Relaxed structures: HfW2TiO8

The amount of N in HfW2TiO8 was varied, by putting it in place of one O atom (site 1 of 4) in cells of 48 and 12 atoms. In each cell the atoms and the lattice relaxed.

HfW2TiO8 (Imm2), relaxed in r2SCAN+D3(BJ):
{"group": "Imm2", "cell": {"a": 6.749, "b": 6.777, "c": 5.932}, "sites": [["Hf", "2b", 0, 0.5, 0.9908], ["O", "4c", 0.2086, 0.5, 0.7422], ["O", "4c", 0.2164, 0.5, 0.266], ["O", "4d", 0, 0.1936, 0.997], ["O", "4d", 0, 0.2184, 0.5165], ["Ti", "2a", 0, 0, 0.2499], ["W", "2a", 0, 0, 0.7293], ["W", "2b", 0, 0.5, 0.4867]]}

HfW2TiO8 (Imm2), relaxed in HSE06:
{"group": "Imm2", "cell": {"a": 6.81, "b": 6.813, "c": 5.848}, "sites": [["Hf", "2b", 0, 0.5, 0.9922], ["O", "4c", 0.2121, 0.5, 0.7448], ["O", "4c", 0.2235, 0.5, 0.2633], ["O", "4d", 0, 0.1934, 0.9969], ["O", "4d", 0, 0.2232, 0.5147], ["Ti", "2a", 0, 0, 0.2518], ["W", "2a", 0, 0, 0.7303], ["W", "2b", 0, 0.5, 0.4861]]}

N substituting for O (site 1 of 4) in HfW2TiO8 (Imm2), 3.12% N, relaxed in r2SCAN:
48
Lattice="6.7487 0 -5.9808 6.7489 0 5.9808 0.0001 -6.7711 5.9808" pbc="T T T"
W 6.821 0 -4.327
O 6.786 -1.497 -3.029
Hf 10.113 0 -2.895
Ti 6.793 0 -1.672
O 5.306 -3.395 -1.593
O 8.183 -3.429 -1.603
O 2 0 -1.487
O 11.571 0 -1.455
N 4.728 0 -1.39
O 8.715 0 -1.424
O 10.12 -1.937 -0.099
W 3.456 0 -0.148
O 6.817 -5.452 0.019
Hf 6.749 -3.357 0.044
O 3.297 -1.979 0.029
O 6.706 -1.301 0.005
W 10.145 0 0.098
O 4.694 0 1.411
O 8.624 0 1.383
O 11.67 0 1.373
Ti 3.37 -3.404 1.54
O 5.348 -3.399 1.533
Ti 10.118 -3.367 1.54
O 8.139 -3.316 1.543
O 1.998 0 1.487
W 6.703 0 1.484
O 6.702 -1.372 2.865
Hf 10.128 0 2.885
O 6.786 -5.274 2.951
O 3.396 -4.705 3.047
O 10.117 -4.682 3.023
W 6.742 -3.317 3.046
O 3.368 -2.09 3.023
O 10.145 -2.066 3.047
O 5.306 -3.377 4.388
O 8.183 -3.342 4.378
W 3.369 -3.399 4.598
W 10.118 -3.372 4.598
Ti 6.742 0 4.64
O 10.12 -4.834 5.882
O 6.706 -5.47 5.986
O 3.297 -4.792 6.01
Hf 6.749 -3.414 6.025
O 6.818 -1.319 6
O 8.139 -3.455 7.524
O 5.348 -3.372 7.514
O 6.702 -5.399 8.846
W 6.742 -3.454 9.027

N substituting for O (site 1 of 4) in HfW2TiO8 (Imm2), 3.12% N, relaxed in PBEsol:
48
Lattice="6.7384 0 -5.94 6.7387 0 5.9402 0.0002 -6.7722 5.9401" pbc="T T T"
W 6.793 0 -4.341
O 6.778 -1.483 -3.009
Hf 10.085 0 -2.883
Ti 6.754 0 -1.669
O 5.307 -3.396 -1.59
O 8.166 -3.434 -1.599
O 1.985 0 -1.477
N 4.748 0 -1.364
O 8.695 0 -1.402
O 11.535 0 -1.435
O 10.102 -1.947 -0.101
W 3.426 0 -0.136
O 6.802 -5.417 0.019
Hf 6.74 -3.334 0.037
O 3.308 -1.985 0.042
O 6.703 -1.293 0.019
W 10.113 0 0.082
O 11.631 0 1.329
O 4.693 0 1.404
O 8.627 0 1.384
Ti 3.365 -3.406 1.512
O 5.341 -3.391 1.539
Ti 10.104 -3.366 1.512
O 8.132 -3.311 1.546
O 1.995 0 1.452
W 6.692 0 1.489
O 6.778 -5.289 2.931
O 6.697 -1.356 2.878
Hf 10.139 0 2.895
O 3.399 -4.709 3.019
O 10.097 -4.684 2.998
W 6.735 -3.327 3.006
O 3.358 -2.088 2.998
O 10.137 -2.063 3.019
O 5.307 -3.376 4.35
O 8.166 -3.338 4.341
W 3.367 -3.405 4.548
W 10.106 -3.367 4.548
Ti 6.722 0 4.652
O 10.102 -4.826 5.839
O 6.703 -5.48 5.959
O 3.308 -4.787 5.982
Hf 6.74 -3.438 5.977
O 6.803 -1.355 5.959
O 8.132 -3.461 7.486
O 5.342 -3.381 7.479
O 6.697 -5.416 8.818
W 6.736 -3.445 8.947

N substituting for O (site 1 of 4) in HfW2TiO8 (Imm2), 3.12% N, relaxed in r2SCAN+D3(BJ):
48
Lattice="6.7348 0 -5.9675 6.7361 0 5.9688 0.0006 -6.7552 5.9682" pbc="T T T"
W 6.808 0 -4.319
O 6.775 -1.494 -3.027
Hf 10.093 0 -2.887
Ti 6.777 0 -1.665
O 5.293 -3.384 -1.587
O 8.168 -3.422 -1.599
O 1.995 0 -1.488
N 4.721 0 -1.387
O 8.698 0 -1.417
O 11.548 0 -1.45
O 10.1 -1.934 -0.094
W 3.449 0 -0.145
O 6.807 -5.442 0.017
Hf 6.735 -3.354 0.045
O 3.285 -1.975 0.032
O 6.694 -1.3 0
W 10.125 0 0.099
O 4.688 0 1.411
O 8.606 0 1.382
O 11.647 0 1.369
Ti 3.363 -3.396 1.543
O 5.333 -3.39 1.532
Ti 10.098 -3.359 1.544
O 8.126 -3.308 1.543
O 1.998 0 1.482
W 6.69 0 1.48
O 6.775 -5.261 2.941
O 6.686 -1.372 2.856
Hf 10.111 0 2.882
O 3.39 -4.696 3.041
O 10.097 -4.672 3.02
W 13.464 -3.445 3.044
W 6.729 -3.31 3.044
O 3.361 -2.083 3.02
O 10.125 -2.06 3.041
O 5.294 -3.372 4.381
O 8.169 -3.333 4.369
W 3.362 -3.392 4.591
W 10.098 -3.363 4.591
Ti 6.731 0 4.613
O 10.1 -4.821 5.874
O 6.695 -5.455 5.968
O 3.286 -4.78 6
Hf 6.736 -3.401 6.014
O 6.807 -1.313 5.985
O 5.334 -3.365 7.5
O 8.127 -3.448 7.511
O 6.687 -5.383 8.825

N substituting for O (site 1 of 4) in HfW2TiO8 (Imm2), 3.12% N, relaxed in HSE06:
48
Lattice="6.81 0 -5.8882 6.8046 0 5.8819 -0.0027 -6.7738 5.885" pbc="T T T"
W 6.92 0 -4.376
O 6.842 -1.491 -3.055
W 6.798 -3.389 -2.848
Hf 10.213 0 -2.839
Ti 6.874 0 -1.604
O 5.287 -3.355 -1.529
O 8.316 -3.421 -1.54
O 2.066 0 -1.434
N 4.767 0 -1.385
O 8.746 0 -1.42
O 11.697 0 -1.426
W 3.476 0 -0.201
O 10.213 -1.882 -0.112
O 6.876 -5.485 -0.03
O 6.757 -1.292 -0.017
Hf 6.8 -3.387 0.059
O 3.403 -1.916 0.132
W 10.218 0 0.062
O 4.754 0 1.409
O 8.656 0 1.4
O 11.774 0 1.392
Ti 3.392 -3.407 1.463
O 5.368 -3.436 1.511
Ti 10.199 -3.366 1.46
O 8.231 -3.343 1.516
O 2.001 0 1.476
W 6.729 0 1.506
O 6.839 -5.283 2.83
O 6.763 -1.491 2.82
Hf 10.216 0 2.767
O 3.396 -4.722 3.007
O 10.208 -4.677 3.011
W 6.795 -3.385 3.037
O 3.4 -2.096 3.014
O 10.203 -2.052 3.004
O 8.313 -3.353 4.345
Ti 6.75 0 4.297
O 5.284 -3.419 4.356
W 3.39 -3.418 4.555
W 10.198 -3.356 4.552
O 10.21 -4.892 5.773
O 6.754 -5.482 5.868
Hf 6.798 -3.387 5.944
O 6.873 -1.289 5.855
O 3.401 -4.858 6.017
O 8.228 -3.431 7.401
O 5.365 -3.338 7.396
O 6.76 -5.283 8.705

N substituting for O (site 1 of 4) in HfW2TiO8 (Imm2), 12.5% N, relaxed in r2SCAN:
12
Lattice="-3.3503 -3.3661 -3.0404 3.3528 3.3661 -3.0425 3.3503 -3.3661 3.0404" pbc="T T T"
W 0.012 0 -4.537
O -0.058 -1.345 -3.083
Hf 3.337 0 -3.026
O -1.365 -3.366 -1.57
O 1.371 -3.366 -1.611
O 1.999 0 -1.477
N 4.696 0 -1.382
W 3.415 0 -0.078
O 0.052 -5.438 0.031
O 3.292 -2.021 -0.042
O 0.052 -1.294 0.031
Ti 3.314 -3.366 1.53

N substituting for O (site 1 of 4) in HfW2TiO8 (Imm2), 12.5% N, relaxed in PBEsol:
12
Lattice="-3.3478 -3.3688 -3.0122 3.3533 3.3688 -3.0175 3.3478 -3.3688 3.0122" pbc="T T T"
W 0.012 0 -4.498
O -0.046 -1.355 -3.061
Hf 3.365 0 -2.991
O -1.372 -3.369 -1.556
O 1.379 -3.369 -1.613
O 1.993 0 -1.469
N 4.71 0 -1.364
W 3.386 0 -0.066
O 0.048 -5.439 0.032
O 3.301 -2.014 -0.049
O 0.048 -1.298 0.032
Ti 3.294 -3.369 1.513

N substituting for O (site 1 of 4) in HfW2TiO8 (Imm2), 12.5% N, relaxed in r2SCAN+D3(BJ):
12
Lattice="-3.3424 -3.3575 -3.0352 3.3446 3.3575 -3.0369 3.3424 -3.3575 3.0352" pbc="T T T"
W 0.011 0 -4.529
O -0.067 -1.342 -3.075
Hf 3.335 0 -3.02
O -1.361 -3.358 -1.564
O 1.368 -3.358 -1.611
O 1.992 0 -1.478
N 4.685 0 -1.376
W 3.403 0 -0.077
O 0.058 -5.424 0.029
O 3.276 -2.016 -0.04
O 0.058 -1.291 0.029
Ti 3.308 -3.358 1.526

N substituting for O (site 1 of 4) in HfW2TiO8 (Imm2), 12.5% N, relaxed in HSE06:
12
Lattice="-3.3532 -3.3748 -3.0102 3.3754 3.3748 -3.0338 3.3532 -3.3748 3.0102" pbc="T T T"
W 0.039 0 -4.458
O 3.399 -2.09 -2.983
O -0.056 -1.441 -2.956
O 3.399 2.09 -2.983
Ti 0.04 0 -1.663
O 1.377 -3.375 -1.607
O -1.431 -3.375 -1.49
O 2.023 0 -1.491
N 4.712 0 -1.402
W 3.454 0 -0.186
Hf 0.013 -3.375 -0.06
O 3.297 -1.934 0.054
